Relaxed structures: Ge3Si

One point defect at a time was put into Ge3Si: Ge-on-Si antisite; Ge vacancy (site 3 of 3); Ge interstitial. The perfect cell has 32 atoms. Its lattice was held, and the atoms relaxed.

Ge3Si (R-3m), relaxed in PBEsol (VASP):
{"group": "R-3m", "cell": {"a": 3.982, "c": 38.946}, "sites": [["Ge", "6c", 0, 0, 0.2198], ["Ge", "6c", 0, 0, 0.2832], ["Ge", "6c", 0, 0, 0.4684], ["Si", "6c", 0, 0, 0.0301]]}

A neutral Ge-on-Si antisite in Ge3Si (R-3m), 32-atom cell, relaxed in PBE (GPAW):
{"group": "R3m", "cell": {"a": 8.047, "c": 39.361}, "sites": [["Ge", "3a", 0, 0, 0.0301], ["Ge", "3a", 0, 0, 0.2198], ["Ge", "3a", 0, 0, 0.2832], ["Ge", "3a", 0, 0, 0.4687], ["Ge", "3a", 0, 0, 0.5317], ["Ge", "3a", 0, 0, 0.7168], ["Ge", "3a", 0, 0, 0.7802], ["Ge", "9b", 0, 0.5, 0.4684], ["Ge", "9b", 0, 0.5, 0.5316], ["Ge", "9b", 0.0004, 0.5002, 0.2197], ["Ge", "9b", 0.0006, 0.5003, 0.283], ["Ge", "9b", 0.1671, 0.3342, 0.1137], ["Ge", "9b", 0.169, 0.338, 0.0505], ["Si", "3a", 0, 0, 0.9688], ["Si", "9b", 0.0001, 0.5, 0.0301], ["Si", "9b", 0.0002, 0.5001, 0.9699]]}

A neutral Ge-on-Si antisite in Ge3Si (R-3m), 32-atom cell, relaxed in PBEsol (VASP):
{"group": "R3m", "cell": {"a": 7.964, "c": 38.946}, "sites": [["Ge", "3a", 0, 0, 0.0316], ["Ge", "3a", 0, 0, 0.2168], ["Ge", "3a", 0, 0, 0.2802], ["Ge", "3a", 0, 0, 0.5302], ["Ge", "3a", 0, 0, 0.7198], ["Ge", "3a", 0, 0, 0.7831], ["Ge", "3a", 0, 0, 0.9687], ["Ge", "9b", 0, 0.5, 0.9684], ["Ge", "9b", 0, 0.5, 0.0316], ["Ge", "9b", 0.0003, 0.5002, 0.7197], ["Ge", "9b", 0.0006, 0.5003, 0.783], ["Ge", "9b", 0.1671, 0.3341, 0.6138], ["Ge", "9b", 0.169, 0.3379, 0.5505], ["Si", "3a", 0, 0, 0.4688], ["Si", "9b", 0, 0.5, 0.5301], ["Si", "9b", 0.0002, 0.5001, 0.4698]]}

A neutral Ge vacancy (site 3 of 3) in Ge3Si (R-3m), 32-atom cell, relaxed in PBE (GPAW):
{"group": "R3m", "cell": {"a": 8.047, "c": 39.361}, "sites": [["Ge", "3a", 0, 0, 0.2196], ["Ge", "3a", 0, 0, 0.2832], ["Ge", "3a", 0, 0, 0.5218], ["Ge", "3a", 0, 0, 0.7175], ["Ge", "3a", 0, 0, 0.7812], ["Ge", "9b", 0.0024, 0.5012, 0.5323], ["Ge", "9b", 0.0036, 0.5018, 0.2825], ["Ge", "9b", 0.0109, 0.5055, 0.218], ["Ge", "9b", 0.1669, 0.3339, 0.8026], ["Ge", "9b", 0.1676, 0.3353, 0.0514], ["Ge", "9b", 0.1741, 0.3482, 0.1159], ["Si", "3a", 0, 0, 0.0303], ["Si", "3a", 0, 0, 0.9688], ["Si", "9b", 0.0002, 0.5001, 0.97], ["Si", "9b", 0.1667, 0.3334, 0.3638]]}

A neutral Ge vacancy (site 3 of 3) in Ge3Si (R-3m), 32-atom cell, relaxed in PBEsol (VASP):
{"group": "R3m", "cell": {"a": 7.964, "c": 38.946}, "sites": [["Ge", "3a", 0, 0, 0.2193], ["Ge", "3a", 0, 0, 0.2828], ["Ge", "3a", 0, 0, 0.5208], ["Ge", "3a", 0, 0, 0.718], ["Ge", "3a", 0, 0, 0.7819], ["Ge", "9b", 0.0025, 0.5013, 0.5306], ["Ge", "9b", 0.0027, 0.5014, 0.2825], ["Ge", "9b", 0.0097, 0.5049, 0.2178], ["Ge", "9b", 0.1687, 0.3374, 0.0525], ["Ge", "9b", 0.1704, 0.3408, 0.8005], ["Ge", "9b", 0.1879, 0.3759, 0.1174], ["Si", "3a", 0, 0, 0.0322], ["Si", "3a", 0, 0, 0.97], ["Si", "9b", 0.0002, 0.5001, 0.0308], ["Si", "9b", 0.0004, 0.5002, 0.9701]]}

A neutral Ge interstitial in Ge3Si (R-3m), 32-atom cell, relaxed in PBE (GPAW):
33
Lattice="-8.0474 0 0 4.0237 -6.9692 0 0 -4.6461 13.1204" pbc="T T T"
Ge -3.931 -4.592 0.466
Si -4.015 -7.09 1.161
Si 0.022 -6.956 1.18
Si -6.136 -3.417 1.161
Si -1.948 -3.448 1.158
Ge -0.039 -4.661 2.026
Ge -2.044 -1.188 2.026
Ge -5.989 -1.135 2.022
Ge -5.231 -5.343 2.615
Ge -1.998 -8.123 4.513
Ge 2.042 -8.075 4.533
Ge 0.063 -4.648 4.533
Ge -3.955 -4.607 4.6
Ge 0.011 -2.317 5.347
Ge -1.953 -5.804 5.354
Ge -3.991 -2.274 5.354
Ge 2.077 -5.77 5.485
Ge -3.992 -9.274 7.833
Ge 0.023 -9.281 7.828
Ge -1.991 -5.794 7.828
Ge -6.033 -5.806 7.922
Ge -3.993 -6.954 8.685
Ge 0.005 -6.966 8.659
Ge -6.007 -3.466 8.685
Ge -1.986 -3.47 8.659
Ge 0.105 -6.909 11.098
Ge -1.942 -10.379 11.168
Ge 2.044 -10.435 11.151
Ge -3.924 -6.946 11.168
Si 2.082 -8.102 11.909
Si -1.851 -8.038 11.925
Si -3.986 -4.625 11.935
Si 0.06 -4.599 11.909

A neutral Ge interstitial in Ge3Si (R-3m), 32-atom cell, relaxed in PBEsol (VASP):
33
Lattice="-7.9643 0 0 3.9821 -6.8973 0 0 -4.5982 12.9819" pbc="T T T"
Ge -3.895 -4.548 0.448
Si -3.972 -7.019 1.153
Si 0.02 -6.886 1.169
Si -6.074 -3.379 1.153
Si -1.942 -3.421 1.17
Ge -0.041 -4.616 2.008
Ge -2.027 -1.176 2.008
Ge -5.926 -1.122 2.003
Ge -5.19 -5.295 2.589
Ge -1.98 -8.04 4.464
Ge 2.027 -7.976 4.486
Ge 0.079 -4.602 4.486
Ge -3.893 -4.547 4.529
Ge -1.924 -5.744 5.292
Ge 0.008 -2.295 5.29
Ge -3.945 -2.243 5.292
Ge 2.077 -5.698 5.435
Ge -3.95 -9.178 7.748
Ge 0.021 -9.193 7.74
Ge -1.977 -5.731 7.74
Ge -5.973 -5.747 7.848
Ge -3.953 -6.884 8.599
Ge -0.006 -6.901 8.557
Ge -5.948 -3.43 8.599
Ge -1.965 -3.434 8.568
Ge 2.019 -10.33 11.033
Ge 0.102 -6.838 10.971
Ge -1.925 -10.266 11.056
Ge -3.879 -6.88 11.056
Si -1.828 -7.952 11.812
Si 2.057 -8.019 11.778
Si -3.95 -4.58 11.804
Si 0.057 -4.555 11.778
